Relaxed structures: Sn7Ge2Si5

In Sn7Ge2Si5, every Ge atom was replaced by C or Pb. Each began in the structure of Sn7Ge2Si5, and the atoms and the lattice relaxed within its symmetry.

Sn7Ge2Si5 (R3m), relaxed in PBEsol (VASP):
{"group": "R3m", "cell": {"a": 4.25, "c": 73.378}, "sites": [["Ge", "3a", 0, 0, 0.2114], ["Ge", "3a", 0, 0, 0.6084], ["Si", "3a", 0, 0, 0.0761], ["Si", "3a", 0, 0, 0.4651], ["Si", "3a", 0, 0, 0.4971], ["Si", "3a", 0, 0, 0.641], ["Si", "3a", 0, 0, 0.7512], ["Sn", "3a", 0, 0, 0.0408], ["Sn", "3a", 0, 0, 0.1754], ["Sn", "3a", 0, 0, 0.3194], ["Sn", "3a", 0, 0, 0.3577], ["Sn", "3a", 0, 0, 0.7867], ["Sn", "3a", 0, 0, 0.8906], ["Sn", "3a", 0, 0, 0.9291]]}

Sn7C2Si5 (R3m), unstable to distortion according to a learned potential, relaxed in PBEsol (VASP):
{"group": "R3m", "cell": {"a": 4.022, "c": 70.713}, "sites": [["C", "3a", 0, 0, 0.2145], ["C", "3a", 0, 0, 0.6056], ["Si", "3a", 0, 0, 0.0758], ["Si", "3a", 0, 0, 0.4697], ["Si", "3a", 0, 0, 0.5025], ["Si", "3a", 0, 0, 0.6323], ["Si", "3a", 0, 0, 0.7522], ["Sn", "3a", 0, 0, 0.0393], ["Sn", "3a", 0, 0, 0.1834], ["Sn", "3a", 0, 0, 0.3134], ["Sn", "3a", 0, 0, 0.3527], ["Sn", "3a", 0, 0, 0.789], ["Sn", "3a", 0, 0, 0.8896], ["Sn", "3a", 0, 0, 0.9301]]}

Sn7Pb2Si5 (R3m), unstable to distortion according to a learned potential, relaxed in PBEsol (VASP):
{"group": "R3m", "cell": {"a": 4.347, "c": 76.442}, "sites": [["Pb", "3a", 0, 0, 0.3884], ["Pb", "3a", 0, 0, 0.7918], ["Si", "3a", 0, 0, 0.2494], ["Si", "3a", 0, 0, 0.3535], ["Si", "3a", 0, 0, 0.507], ["Si", "3a", 0, 0, 0.5378], ["Si", "3a", 0, 0, 0.9239], ["Sn", "3a", 0, 0, 0.0718], ["Sn", "3a", 0, 0, 0.1083], ["Sn", "3a", 0, 0, 0.2152], ["Sn", "3a", 0, 0, 0.6392], ["Sn", "3a", 0, 0, 0.6761], ["Sn", "3a", 0, 0, 0.8299], ["Sn", "3a", 0, 0, 0.9578]]}

Sn7Pb2Si5 (R3m), held on the lattice of Sn7Ge2Si5, relaxed in r2SCAN (VASP):
{"group": "R3m", "cell": {"a": 4.266, "c": 73.561}, "sites": [["Pb", "3a", 0, 0, 0.3885], ["Pb", "3a", 0, 0, 0.7919], ["Si", "3a", 0, 0, 0.2497], ["Si", "3a", 0, 0, 0.3534], ["Si", "3a", 0, 0, 0.5067], ["Si", "3a", 0, 0, 0.538], ["Si", "3a", 0, 0, 0.9234], ["Sn", "3a", 0, 0, 0.0718], ["Sn", "3a", 0, 0, 0.1085], ["Sn", "3a", 0, 0, 0.215], ["Sn", "3a", 0, 0, 0.639], ["Sn", "3a", 0, 0, 0.6762], ["Sn", "3a", 0, 0, 0.83], ["Sn", "3a", 0, 0, 0.9578]]}

Sn7Pb2Si5 (R3m), held on the lattice of Sn7Ge2Si5, relaxed in PBEsol (VASP):
{"group": "R3m", "cell": {"a": 4.25, "c": 73.378}, "sites": [["Pb", "3a", 0, 0, 0.3884], ["Pb", "3a", 0, 0, 0.7922], ["Si", "3a", 0, 0, 0.2498], ["Si", "3a", 0, 0, 0.3532], ["Si", "3a", 0, 0, 0.5069], ["Si", "3a", 0, 0, 0.5383], ["Si", "3a", 0, 0, 0.9229], ["Sn", "3a", 0, 0, 0.0719], ["Sn", "3a", 0, 0, 0.1086], ["Sn", "3a", 0, 0, 0.2151], ["Sn", "3a", 0, 0, 0.6389], ["Sn", "3a", 0, 0, 0.6761], ["Sn", "3a", 0, 0, 0.8303], ["Sn", "3a", 0, 0, 0.9573]]}
